Zn2CdHg4STe6 (Cm)

This crystal was modelled from Cd3Hg4STe6 (Cm; itself made from HgTe by substitution) by replacing 66.7% of the Cd by Zn in an ordered pattern.

Method
HSE06: hybrid DFT (VASP), gave the structure
r2SCAN: meta-GGA DFT (VASP), relaxed for itself
PET-MAD-S 1.6: machine-learned potential, relaxed for itself

Computing times, on virtual CPUs of a shared Intel Xeon server
Method | k-points | One run
HSE06 (VASP) | 3×3×1 | 6.3 min on 8 CPUs
r2SCAN (VASP) | 6×6×2 | 6 min on 16 CPUs
HSEsol (VASP) | 3×3×1 | 2.4 min on 16 CPUs
PET-MAD-S 1.6 | n/a | under 1 s on 1 CPU
One run is the wall time to compute the 14-atom cell from scratch, at fixed geometry with those k-points, plus any analysis of its bands, orbitals and charges, which differs between methods. Semilocal runs correct the energies, forces and stresses of HSE06 (VASP) for a coarse k-mesh, and a single run's time leaves them out.

Spin-orbit coupling is left out of the properties listed below, though the crystal holds Hg and Te. The formation energy's elemental references include the S8 molecule. The HSE06 k-mesh is coarse, which can put its gap about 0.1 eV off.

Structure
The crystal is monoclinic (Cm). Its primitive cell in extended XYZ format, in Å:
14
Lattice="7.4579 -2.2389 0.007 7.4579 2.2389 0.007 -1.3433 0 13.3623" pbc="T T T"
S 5.292 0 4.454
Cd -1.336 0 13.31
Zn 9.545 0 11.55
Zn 12.263 0 5.503
Te 13.594 0 7.819
Te 6.912 0 11.812
Te 1.239 0 2.477
Te 9.667 0 6.128
Te 2.747 0 10.216
Te 12.153 0 0.543
Hg 7.82 0 3.948
Hg 1.531 0 7.684
Hg 4.064 0 2.156
Hg 5.451 0 9.371

Properties
Method | Band gap (eV) | Formation energy (eV/atom) | Volume per atom (Å³) | Bulk modulus (GPa)
HSE06 | 0.62 | −0.400 | 31.88 | n/a
r2SCAN | 0.17 | −0.344 | 31.76 | n/a
PET-MAD-S 1.6 | n/a | −0.370 | 31.71 | 43

In HSE06 the valence edge is mainly Te p; the conduction edge is mainly Te s and Hg s.

Stability
At 0 K, PET-MAD-S 1.6 finds no imaginary vibration in a supercell of 56 atoms. Its HSE06 energy of mixing from Cd3Hg4STe6 and Zn3Hg4STe6 in the Cm structure is +6 meV/atom.